TaNiCu2 (Pmmn)

The starting structure is a calculated one from the Open Quantum Materials Database.

Method
We optimised the atoms and lattice with plane-wave r2SCAN in VASP, keeping the symmetry. For comparison we relaxed it with the machine-learned potential SevenNet-l3i5.

Computing times, on virtual CPUs of a shared Intel Xeon server
Method | k-points | One run
r2SCAN (VASP) | 9×7×8 | not given
r2SCAN (GPAW) | 9×7×8 | 5.5 min on 8 CPUs
OFR2 (VASP) | 9×7×8 | not given
SevenNet-l3i5 | n/a | under 1 s on 1 CPU
PBEsol+DMFT (w2dynamics) | 8×8×8 | not given
One run is the wall time to compute the 8-atom cell from scratch, at fixed geometry with those k-points, plus any analysis of its bands, orbitals and charges, which differs between methods. DMFT's k-points and times are for primitive cells, which can have fewer atoms, and one run covers its bands and all the iterations of its loop.

The properties listed below are for a state with no moment on Ni. The density of states is a broadened average over interpolated bands, and can be 20% or more from the value at the Fermi level itself.

Structure
The crystal is orthorhombic (Pmmn). Its primitive cell in POSCAR format:
TaNiCu2
1.0
4.2911 0 0
0 5.2182 0
0 0 4.5533
Ni Cu Ta
2 4 2
Direct
0.5 0 0.1604
0 0.5 0.8396
0.5 0.7528 0.6442
0 0.7472 0.3558
0.5 0.2472 0.6442
0 0.2528 0.3558
0.5 0.5 0.1349
0 0 0.8651

Stability
At 0 K, SevenNet-l3i5 finds no imaginary vibration in a supercell of 64 atoms.

Properties
Property | r2SCAN | SevenNet-l3i5
Formation energy (eV/atom) | −0.049 | −0.092
Volume per atom (Å³) | 12.74 | 13.00
Bulk modulus (GPa) | n/a | 172
Density of states at E_F (states/eV per atom) | 0.52 | n/a

It has no band gap in r2SCAN. Dynamical mean-field theory (PBEsol+DMFT in w2dynamics; U = 8.5 eV and J = 0.93 eV on Ni d) describes the paramagnet at 600 K. Such results depend on U and J. The paramagnet is a Fermi liquid. It has a mass enhancement of 1.1 and no large unscreened d moment.